Relaxed structures: Si4Ge3Sn

In Si4Ge3Sn, every Si atom was replaced by V, Ta or Pb. Each began in the structure of Si4Ge3Sn, and the atoms and the lattice relaxed within its symmetry.

Si4Ge3Sn (R3m), relaxed in r2SCAN (our DFT code):
{"group": "R3m", "cell": {"a": 3.999, "c": 39.414}, "sites": [["Ge", "3a", 0, 0, 0.1285], ["Ge", "3a", 0, 0, 0.6209], ["Ge", "3a", 0, 0, 0.6829], ["Si", "3a", 0, 0, 0.1897], ["Si", "3a", 0, 0, 0.4421], ["Si", "3a", 0, 0, 0.8749], ["Si", "3a", 0, 0, 0.9347], ["Sn", "3a", 0, 0, 0.3763]]}

Si4Ge3Sn (R3m), relaxed in PBEsol (our DFT code):
{"group": "R3m", "cell": {"a": 3.987, "c": 39.372}, "sites": [["Ge", "3a", 0, 0, 0.3174], ["Ge", "3a", 0, 0, 0.3794], ["Ge", "3a", 0, 0, 0.8713], ["Si", "3a", 0, 0, 0.0656], ["Si", "3a", 0, 0, 0.1253], ["Si", "3a", 0, 0, 0.5576], ["Si", "3a", 0, 0, 0.8101], ["Sn", "3a", 0, 0, 0.6232]]}

Si4Ge3Sn (R3m), relaxed in LDA (VASP):
{"group": "R3m", "cell": {"a": 3.975, "c": 39.239}, "sites": [["Ge", "3a", 0, 0, 0.1287], ["Ge", "3a", 0, 0, 0.6205], ["Ge", "3a", 0, 0, 0.6825], ["Si", "3a", 0, 0, 0.19], ["Si", "3a", 0, 0, 0.4424], ["Si", "3a", 0, 0, 0.8747], ["Si", "3a", 0, 0, 0.9344], ["Sn", "3a", 0, 0, 0.3767]]}

Si4Ge3Sn (R3m), relaxed in vdW-DF3-opt1 (Quantum ESPRESSO):
{"group": "R3m", "cell": {"a": 3.998, "c": 39.455}, "sites": [["Ge", "3a", 0, 0, 0.3174], ["Ge", "3a", 0, 0, 0.3793], ["Ge", "3a", 0, 0, 0.8714], ["Si", "3a", 0, 0, 0.0654], ["Si", "3a", 0, 0, 0.1252], ["Si", "3a", 0, 0, 0.5577], ["Si", "3a", 0, 0, 0.8102], ["Sn", "3a", 0, 0, 0.6234]]}

Si4Ge3Sn (R3m), relaxed in r2SCAN+SOC (our DFT code):
{"group": "R3m", "cell": {"a": 3.998, "c": 39.409}, "sites": [["Ge", "3a", 0, 0, 0.3171], ["Ge", "3a", 0, 0, 0.3791], ["Ge", "3a", 0, 0, 0.8715], ["Si", "3a", 0, 0, 0.0653], ["Si", "3a", 0, 0, 0.1251], ["Si", "3a", 0, 0, 0.5579], ["Si", "3a", 0, 0, 0.8103], ["Sn", "3a", 0, 0, 0.6237]]}

Si4Ge3Sn (R3m), relaxed in HSE06 (our DFT code):
{"group": "R3m", "cell": {"a": 4.001, "c": 39.397}, "sites": [["Ge", "3a", 0, 0, 0.1284], ["Ge", "3a", 0, 0, 0.6209], ["Ge", "3a", 0, 0, 0.683], ["Si", "3a", 0, 0, 0.1897], ["Si", "3a", 0, 0, 0.442], ["Si", "3a", 0, 0, 0.8749], ["Si", "3a", 0, 0, 0.9347], ["Sn", "3a", 0, 0, 0.3763]]}

Si4Ge3Sn (R3m), relaxed in HSE12 (our DFT code):
{"group": "R3m", "cell": {"a": 3.994, "c": 39.322}, "sites": [["Ge", "3a", 0, 0, 0.317], ["Ge", "3a", 0, 0, 0.379], ["Ge", "3a", 0, 0, 0.8716], ["Si", "3a", 0, 0, 0.0653], ["Si", "3a", 0, 0, 0.1251], ["Si", "3a", 0, 0, 0.558], ["Si", "3a", 0, 0, 0.8103], ["Sn", "3a", 0, 0, 0.6237]]}

Si4Ge3Sn (R3m), relaxed in rev-vdW-DF2 (CP2K):
{"group": "R3m", "cell": {"a": 4.039, "c": 39.823}, "sites": [["Ge", "3a", 0, 0, 0.1288], ["Ge", "3a", 0, 0, 0.6204], ["Ge", "3a", 0, 0, 0.6828], ["Si", "3a", 0, 0, 0.1901], ["Si", "3a", 0, 0, 0.4424], ["Si", "3a", 0, 0, 0.8748], ["Si", "3a", 0, 0, 0.9342], ["Sn", "3a", 0, 0, 0.3765]]}

V4Ge3Sn (R3m), unstable to distortion according to a learned potential, relaxed in PBEsol (our DFT code):
{"group": "R3m", "cell": {"a": 4.26, "c": 27.114}, "sites": [["Ge", "3a", 0, 0, 0.13], ["Ge", "3a", 0, 0, 0.5962], ["Ge", "3a", 0, 0, 0.6882], ["Sn", "3a", 0, 0, 0.3955], ["V", "3a", 0, 0, 0.2193], ["V", "3a", 0, 0, 0.5037], ["V", "3a", 0, 0, 0.8142], ["V", "3a", 0, 0, 0.9028]]}

V4Ge3Sn (R3m), unstable to distortion according to a learned potential, relaxed in r2SCAN+SOC (our DFT code):
{"group": "R3m", "cell": {"a": 4.28, "c": 27.389}, "sites": [["Ge", "3a", 0, 0, 0.1308], ["Ge", "3a", 0, 0, 0.5965], ["Ge", "3a", 0, 0, 0.6879], ["Sn", "3a", 0, 0, 0.3938], ["V", "3a", 0, 0, 0.2192], ["V", "3a", 0, 0, 0.5039], ["V", "3a", 0, 0, 0.8142], ["V", "3a", 0, 0, 0.9037]]}

V4Ge3Sn (R3m), unstable to distortion according to a learned potential, relaxed in HSE06 (our DFT code):
{"group": "R3m", "cell": {"a": 4.254, "c": 27.426}, "sites": [["Ge", "3a", 0, 0, 0.1309], ["Ge", "3a", 0, 0, 0.5962], ["Ge", "3a", 0, 0, 0.6883], ["Sn", "3a", 0, 0, 0.394], ["V", "3a", 0, 0, 0.2189], ["V", "3a", 0, 0, 0.5039], ["V", "3a", 0, 0, 0.8127], ["V", "3a", 0, 0, 0.9051]]}

V4Ge3Sn (R3m), unstable to distortion according to a learned potential, relaxed in HSE12 (our DFT code):
{"group": "R3m", "cell": {"a": 4.236, "c": 27.457}, "sites": [["Ge", "3a", 0, 0, 0.1309], ["Ge", "3a", 0, 0, 0.5962], ["Ge", "3a", 0, 0, 0.6886], ["Sn", "3a", 0, 0, 0.3942], ["V", "3a", 0, 0, 0.2187], ["V", "3a", 0, 0, 0.5037], ["V", "3a", 0, 0, 0.8111], ["V", "3a", 0, 0, 0.9065]]}

Ta4Ge3Sn (R3m), relaxed in PBEsol (our DFT code):
{"group": "R3m", "cell": {"a": 4.576, "c": 25.092}, "sites": [["Ge", "3a", 0, 0, 0.1262], ["Ge", "3a", 0, 0, 0.576], ["Ge", "3a", 0, 0, 0.6745], ["Sn", "3a", 0, 0, 0.3579], ["Ta", "3a", 0, 0, 0.236], ["Ta", "3a", 0, 0, 0.4723], ["Ta", "3a", 0, 0, 0.8488], ["Ta", "3a", 0, 0, 0.9584]]}

Ta4Ge3Sn (R3m), relaxed in r2SCAN+SOC (our DFT code):
{"group": "R3m", "cell": {"a": 4.592, "c": 25.563}, "sites": [["Ge", "3a", 0, 0, 0.1286], ["Ge", "3a", 0, 0, 0.5747], ["Ge", "3a", 0, 0, 0.6706], ["Sn", "3a", 0, 0, 0.3588], ["Ta", "3a", 0, 0, 0.2368], ["Ta", "3a", 0, 0, 0.4727], ["Ta", "3a", 0, 0, 0.8497], ["Ta", "3a", 0, 0, 0.958]]}

Ta4Ge3Sn (R3m), relaxed in HSE06 (our DFT code):
{"group": "R3m", "cell": {"a": 4.6, "c": 25.342}, "sites": [["Ge", "3a", 0, 0, 0.3277], ["Ge", "3a", 0, 0, 0.4249], ["Ge", "3a", 0, 0, 0.8719], ["Sn", "3a", 0, 0, 0.6421], ["Ta", "3a", 0, 0, 0.0419], ["Ta", "3a", 0, 0, 0.1509], ["Ta", "3a", 0, 0, 0.5279], ["Ta", "3a", 0, 0, 0.7626]]}

Ta4Ge3Sn (R3m), relaxed in HSE12 (our DFT code):
{"group": "R3m", "cell": {"a": 4.596, "c": 25.31}, "sites": [["Ge", "3a", 0, 0, 0.1284], ["Ge", "3a", 0, 0, 0.5749], ["Ge", "3a", 0, 0, 0.6719], ["Sn", "3a", 0, 0, 0.3577], ["Ta", "3a", 0, 0, 0.2378], ["Ta", "3a", 0, 0, 0.472], ["Ta", "3a", 0, 0, 0.849], ["Ta", "3a", 0, 0, 0.9583]]}

Pb4Ge3Sn (R3m), unstable to distortion according to a learned potential, relaxed in r2SCAN (our DFT code):
{"group": "R3m", "cell": {"a": 4.522, "c": 45.362}, "sites": [["Ge", "3a", 0, 0, 0.3144], ["Ge", "3a", 0, 0, 0.3689], ["Ge", "3a", 0, 0, 0.8778], ["Pb", "3a", 0, 0, 0.0555], ["Pb", "3a", 0, 0, 0.1216], ["Pb", "3a", 0, 0, 0.5645], ["Pb", "3a", 0, 0, 0.8178], ["Sn", "3a", 0, 0, 0.6295]]}

Pb4Ge3Sn (R3m), unstable to distortion according to a learned potential, relaxed in PBEsol (our DFT code):
{"group": "R3m", "cell": {"a": 4.499, "c": 45.255}, "sites": [["Ge", "3a", 0, 0, 0.3142], ["Ge", "3a", 0, 0, 0.3689], ["Ge", "3a", 0, 0, 0.8779], ["Pb", "3a", 0, 0, 0.0554], ["Pb", "3a", 0, 0, 0.1213], ["Pb", "3a", 0, 0, 0.5646], ["Pb", "3a", 0, 0, 0.818], ["Sn", "3a", 0, 0, 0.6295]]}

Pb4Ge3Sn (R3m), unstable to distortion according to a learned potential, relaxed in LDA (VASP):
{"group": "R3m", "cell": {"a": 4.475, "c": 44.858}, "sites": [["Ge", "3a", 0, 0, 0.1223], ["Ge", "3a", 0, 0, 0.6308], ["Ge", "3a", 0, 0, 0.6858], ["Pb", "3a", 0, 0, 0.1825], ["Pb", "3a", 0, 0, 0.4355], ["Pb", "3a", 0, 0, 0.8784], ["Pb", "3a", 0, 0, 0.9441], ["Sn", "3a", 0, 0, 0.3706]]}

Pb4Ge3Sn (R3m), unstable to distortion according to a learned potential, relaxed in vdW-DF3-opt1 (Quantum ESPRESSO):
{"group": "R3m", "cell": {"a": 4.507, "c": 45.426}, "sites": [["Ge", "3a", 0, 0, 0.3143], ["Ge", "3a", 0, 0, 0.3688], ["Ge", "3a", 0, 0, 0.878], ["Pb", "3a", 0, 0, 0.0554], ["Pb", "3a", 0, 0, 0.1212], ["Pb", "3a", 0, 0, 0.5647], ["Pb", "3a", 0, 0, 0.8182], ["Sn", "3a", 0, 0, 0.6295]]}

Pb4Ge3Sn (R3m), unstable to distortion according to a learned potential, relaxed in r2SCAN+SOC (our DFT code):
{"group": "R3m", "cell": {"a": 4.518, "c": 45.358}, "sites": [["Ge", "3a", 0, 0, 0.3142], ["Ge", "3a", 0, 0, 0.3689], ["Ge", "3a", 0, 0, 0.8781], ["Pb", "3a", 0, 0, 0.0554], ["Pb", "3a", 0, 0, 0.1216], ["Pb", "3a", 0, 0, 0.5645], ["Pb", "3a", 0, 0, 0.8179], ["Sn", "3a", 0, 0, 0.6295]]}

Pb4Ge3Sn (R3m), unstable to distortion according to a learned potential, relaxed in HSE06 (our DFT code):
{"group": "R3m", "cell": {"a": 4.515, "c": 45.355}, "sites": [["Ge", "3a", 0, 0, 0.3142], ["Ge", "3a", 0, 0, 0.369], ["Ge", "3a", 0, 0, 0.8781], ["Pb", "3a", 0, 0, 0.0552], ["Pb", "3a", 0, 0, 0.1213], ["Pb", "3a", 0, 0, 0.5646], ["Pb", "3a", 0, 0, 0.8181], ["Sn", "3a", 0, 0, 0.6295]]}

Pb4Ge3Sn (R3m), unstable to distortion according to a learned potential, relaxed in HSE12 (our DFT code):
{"group": "R3m", "cell": {"a": 4.5, "c": 45.205}, "sites": [["Ge", "3a", 0, 0, 0.122], ["Ge", "3a", 0, 0, 0.631], ["Ge", "3a", 0, 0, 0.6858], ["Pb", "3a", 0, 0, 0.1819], ["Pb", "3a", 0, 0, 0.4354], ["Pb", "3a", 0, 0, 0.8787], ["Pb", "3a", 0, 0, 0.9447], ["Sn", "3a", 0, 0, 0.3705]]}

Pb4Ge3Sn (R3m), unstable to distortion according to a learned potential, relaxed in rev-vdW-DF2 (CP2K):
{"group": "R3m", "cell": {"a": 4.607, "c": 46.215}, "sites": [["Ge", "3a", 0, 0, 0.3143], ["Ge", "3a", 0, 0, 0.3688], ["Ge", "3a", 0, 0, 0.878], ["Pb", "3a", 0, 0, 0.0553], ["Pb", "3a", 0, 0, 0.1214], ["Pb", "3a", 0, 0, 0.5647], ["Pb", "3a", 0, 0, 0.8179], ["Sn", "3a", 0, 0, 0.6296]]}
